Monoclinic SnPSe2 from first principles

SnPSe2 was modelled from SnSbSe2 (P21/m) by replacing Sb by P.

Structure relaxed by PBEsol in the program GPAW. Relaxed separately: the machine-learned potential SevenNet-l3i5.

Computing times, on virtual CPUs of a shared Intel Xeon server
Method | k-points | One run
PBEsol (GPAW) | 9×10×4 | 2.9 min on 4 CPUs
OFR2 (VASP) | 9×10×4 | not given
HSE06 (VASP) | 8×8×4 | not given
SevenNet-l3i5 | n/a | under 1 s on 1 CPU
One run is the wall time to compute the 8-atom cell from scratch, at fixed geometry with those k-points, plus any analysis of its bands, orbitals and charges, which differs between methods. HSE06 (VASP) takes its exact exchange from every second k-point along each axis.

An atom moved by 0.8 Å as the cell relaxed, so its bonds may not be those that it was built with. A machine-learned potential finds that this structure, once disturbed, distorts and gains at least 33 meV per atom. The formation energy's elemental references include orthorhombic P. The density of states is a broadened average over interpolated bands, and can be 20% or more from the value at the Fermi level itself.

Method | Formation energy (eV/atom) | Volume per atom (Å³) | Density of states at E_F (states/eV per atom)
PBEsol | −0.137 | 24.57 | 0.33
SevenNet-l3i5 | −0.179 | 27.36 | n/a

It has no band gap in PBEsol, and the states at the Fermi level are mainly Se p and P p. It has none in HSE06 either.

At 0 K, SevenNet-l3i5 finds it unstable, with imaginary vibration at the zone centre (down to 137i cm⁻¹).

The crystal is monoclinic (P21/m). Its primitive cell in POSCAR format:
SnPSe2
1.0
4.3052 0 0.1032
0 3.9022 0
-0.1408 0 11.698
Se Sn P
4 2 2
Direct
0.0472 0.75 0.3716
0.9528 0.25 0.6284
0.2553 0.75 0.8751
0.7447 0.25 0.1249
0.2538 0.75 0.1169
0.7462 0.25 0.8831
0.3381 0.75 0.5269
0.6619 0.25 0.4731